Trigonal Ti2NiAl3 from first principles

This crystal was built from Ti2AgAl3 (P3m1; itself made from Al by substitution) by replacing Ag by Ni.

Method
Our DFT code relaxed the cell in r2SCAN, with our DFT code's soft PAW datasets, plane waves to 500 eV, Gaussian smearing of 0.1 eV. A copy was also relaxed with the hybrid HSE06 (our DFT code), PBEsol (our DFT code) and the machine-learned potential PET-OMat-S.

Computing times, on virtual CPUs of a shared Intel Xeon server
Method | k-points | One run
r2SCAN (our DFT code) | 14×14×3 | 1.8 min on 1 CPU
PBEsol (our DFT code) | 14×14×3 | 69 s on 1 CPU
r2SCAN (our DFT code, second run) | 14×14×3 | 68 s on 1 CPU
MS-PBEl (VASP) | 14×14×3 | not given
HSE06 (our DFT code) | 11×11×3 | 60 s on 4 CPUs
PET-OMat-S | n/a | under 1 s on 1 CPU
One run is the wall time to compute the 6-atom cell from scratch, at fixed geometry with those k-points, plus any analysis of its bands, orbitals and charges, which differs between methods.

The properties listed below are for a state with no moment on Ni. HSE06 tends to make a metal's bands too wide and its moments too large, so a GGA is often nearer to measurement. The density of states is a broadened average over interpolated bands, and can be 20% or more from the value at the Fermi level itself.

Properties
Property | r2SCAN | HSE06 | PBEsol | PET-OMat-S
Formation energy (eV/atom) | −0.198 | −0.231 | −0.201 | −0.205
Volume per atom (Å³) | 15.30 | 15.40 | 15.12 | 15.46
Bulk modulus (GPa) | n/a | n/a | 112 | 99
Density of states at E_F (states/eV per atom) | 0.66 | 0.40 | 0.76 | n/a
Highest phonon at Γ (cm⁻¹) | 348 | n/a | 340 | 342

It has no band gap in r2SCAN, and the states at the Fermi level are mainly Ti d and Al p. It has none in HSE06 either. RPA@r2SCAN in the program VASP has no result, as it didn't converge within the allowed steps.

Stability
At 0 K, r2SCAN finds no imaginary vibration at the zone centre.

Structure
{"space_group": "P3m1 (No. 156)", "abc_angstrom": [2.862, 2.862, 12.935], "angles": [90, 90, 120], "sites": [["Al", "1a", 0, 0, 0.9881], ["Al", "1a", 0, 0, 0.5248], ["Al", "1c", 0.6667, 0.3333, 0.8098], ["Ti", "1b", 0.3333, 0.6667, 0.168], ["Ti", "1c", 0.6667, 0.3333, 0.3411], ["Ni", "1b", 0.3333, 0.6667, 0.6683]]}